Relaxed structures: LiSrCuF6

In LiSrCuF6, a fraction x of the F atoms was replaced by Cl. Every composition used one cell of 9 atoms with 6 of these sites, and the atoms and the lattice relaxed.

LiSrCuF6 (P312), spin-polarized, relaxed in r2SCAN:
{"group": "P312", "cell": {"a": 5.112, "c": 5.208}, "sites": [["Cu", "1e", "2/3", "1/3", 0], ["F", "6l", 0.3505, 0.045, 0.7927], ["Li", "1a", 0, 0, 0], ["Sr", "1d", "1/3", "2/3", 0.5]]}

LiSrCuF6 (P312), spin-polarized, relaxed in HISS:
{"group": "P312", "cell": {"a": 5.125, "c": 5.194}, "sites": [["Cu", "1e", "2/3", "1/3", 0], ["F", "6l", 0.3554, 0.046, 0.7949], ["Li", "1a", 0, 0, 0], ["Sr", "1d", "1/3", "2/3", 0.5]]}

LiSrCuClF5 (P1), spin-polarized, relaxed in PBEsol:
9
Lattice="4.5522 -0.1833 -2.6421 -4.5503 0.3913 -2.6382 -0.3322 5.3807 -0.2087" pbc="T T T"
Li -0.124 0.359 -5.206
F 1.338 1.301 -4.207
F -0.232 4.48 -3.806
F 2.556 4.391 -3.727
Cu 1.5 0.043 -2.727
Sr -1.346 2.693 -2.525
F 2.943 1.067 -1.974
F 0.226 1.049 -1.719
Cl 1.087 3.915 -1.244

LiSrCuClF5 (P1), spin-polarized, relaxed in HSE06:
9
Lattice="4.5793 -0.1761 -2.6649 -4.5758 0.3849 -2.659 -0.3238 5.4152 -0.2098" pbc="T T T"
Li -0.131 0.364 -5.248
F 1.367 1.292 -4.229
F -0.198 4.525 -3.822
F 2.56 4.438 -3.748
Cu 1.511 0.05 -2.752
Sr -1.351 2.72 -2.553
F 2.946 1.051 -1.985
F 0.237 1.045 -1.759
Cl 1.099 3.952 -1.265

LiSrCuClF5 (P1), spin-polarized, relaxed in HISS:
9
Lattice="4.5612 -0.173 -2.6454 -4.5616 0.3808 -2.6464 -0.32 5.3907 -0.2087" pbc="T T T"
Li -0.133 0.365 -5.216
F 1.358 1.288 -4.2
F -0.193 4.506 -3.797
F 2.544 4.422 -3.73
Cu 1.503 0.049 -2.734
Sr -1.344 2.706 -2.537
F 2.924 1.044 -1.97
F 0.24 1.036 -1.744
Cl 1.101 3.937 -1.261

LiSrCuCl3F3 (P1), spin-polarized, not the ground state, relaxed in PBEsol (doubtful):
9
Lattice="4.9462 -0.1425 -2.8246 -4.8649 -0.1142 -2.6842 -0.0164 5.6308 0.2584" pbc="T T T"
Cl 1.547 1.463 -4.417
F 0.188 4.616 -3.455
Cl 3.168 4.162 -3.284
Sr -0.926 2.526 -3.097
Cu 1.601 -0.114 -2.675
Li 4.749 0.093 -2.729
F 3.121 0.925 -1.919
F 0.252 0.935 -1.737
Cl 1.326 3.904 -0.782

LiSrCuCl3F3 (P1), spin-polarized, not the ground state, relaxed in r2SCAN+D4:
9
Lattice="4.9254 -0.0509 -2.8635 -4.8282 -0.0424 -2.6928 -0.008 5.7044 0.0909" pbc="T T T"
Cl 1.555 1.514 -4.479
F 0.205 4.788 -3.599
Cl 3.19 4.266 -3.49
Sr -0.906 2.672 -3.144
Li 4.731 0.172 -2.826
Cu 1.588 -0.023 -2.719
F 3.071 0.965 -1.967
F 0.226 1.038 -1.777
Cl 1.381 4.141 -0.94

LiSrCuCl3F3 (P1), spin-polarized, not the ground state, relaxed in HISS (doubtful: this method may have relaxed the cell to another structure than the given one):
9
Lattice="4.7956 -0.2781 -3.0344 -4.77 -0.0355 -2.9747 -0.1394 5.7322 0.3209" pbc="T T T"
Cl 1.418 1.166 -4.849
Sr -1.054 2.403 -3.568
Cl -3.359 4.294 -3.553
Cl 2.931 4.011 -3.268
F 0.01 4.485 -3.216
Cu 1.386 5.519 -2.535
F 3.007 0.857 -2.307
F 0.203 1.036 -2.025
Li -0.272 0.492 -0.306

LiSrCuCl5F (P1), spin-polarized, relaxed in PBEsol:
9
Lattice="4.9428 0.3077 -3.1337 -4.9705 0.0695 -3.1776 0.1365 5.9982 -0.3857" pbc="T T T"
Cl 1.427 1.818 -4.87
Cl 0.046 5.153 -4.433
Sr -1.564 2.679 -3.737
Cu 1.683 0.249 -3.114
Li 4.817 0.39 -3.091
F 3.271 1.269 -2.457
Cl 0.384 1.709 -1.8
Cl 1.827 4.873 -1.613
Cl -1.61 4.599 -1.437

LiSrCuCl5F (P1), spin-polarized, relaxed in HSE06:
9
Lattice="5.1186 0.2287 -3.1864 -5.0842 0.1342 -3.1228 0.0548 6.1103 -0.3661" pbc="T T T"
Cl 1.587 1.755 -4.917
Cl 3.404 4.961 -4.506
Cl 0.142 5.155 -4.486
Sr -1.684 2.848 -3.708
Cu 1.784 0.208 -3.127
Li 4.937 0.379 -3.102
F 3.344 1.218 -2.42
Cl 0.37 1.671 -1.903
Cl 1.767 4.968 -1.6

LiSrCuCl5F (P1), spin-polarized, relaxed in HISS:
9
Lattice="5.0774 0.2345 -3.1561 -5.0597 0.1247 -3.12 0.063 6.0714 -0.3626" pbc="T T T"
Cl 1.563 1.749 -4.883
Cl 3.372 4.931 -4.477
Cl 0.131 5.138 -4.445
Sr -1.664 2.821 -3.697
Cu 1.761 0.211 -3.105
Li 4.906 0.372 -3.078
F 3.31 1.206 -2.409
Cl 0.367 1.665 -1.881
Cl 1.76 4.938 -1.591

LiSrCuCl6 (P312), spin-polarized, relaxed in PBEsol:
{"group": "P312", "cell": {"a": 6.261, "c": 6.18}, "sites": [["Cl", "6l", 0.3498, 0.0441, 0.7795], ["Cu", "1e", "2/3", "1/3", 0], ["Li", "1a", 0, 0, 0], ["Sr", "1d", "1/3", "2/3", 0.5]]}

LiSrCuCl6 (P312), spin-polarized, relaxed in r2SCAN+D4:
{"group": "P312", "cell": {"a": 6.308, "c": 6.194}, "sites": [["Cl", "6l", 0.3505, 0.0438, 0.7795], ["Cu", "1e", "2/3", "1/3", 0], ["Li", "1a", 0, 0, 0], ["Sr", "1d", "1/3", "2/3", 0.5]]}

LiSrCuCl6 (P312), spin-polarized, relaxed in HSE06:
{"group": "P312", "cell": {"a": 6.365, "c": 6.23}, "sites": [["Cl", "6l", 0.354, 0.0445, 0.7822], ["Cu", "1e", "2/3", "1/3", 0], ["Li", "1a", 0, 0, 0], ["Sr", "1d", "1/3", "2/3", 0.5]]}

LiSrCuCl6 (P312), spin-polarized, relaxed in HISS:
{"group": "P312", "cell": {"a": 6.327, "c": 6.206}, "sites": [["Cl", "6l", 0.3548, 0.0449, 0.783], ["Cu", "1e", "2/3", "1/3", 0], ["Li", "1a", 0, 0, 0], ["Sr", "1d", "1/3", "2/3", 0.5]]}
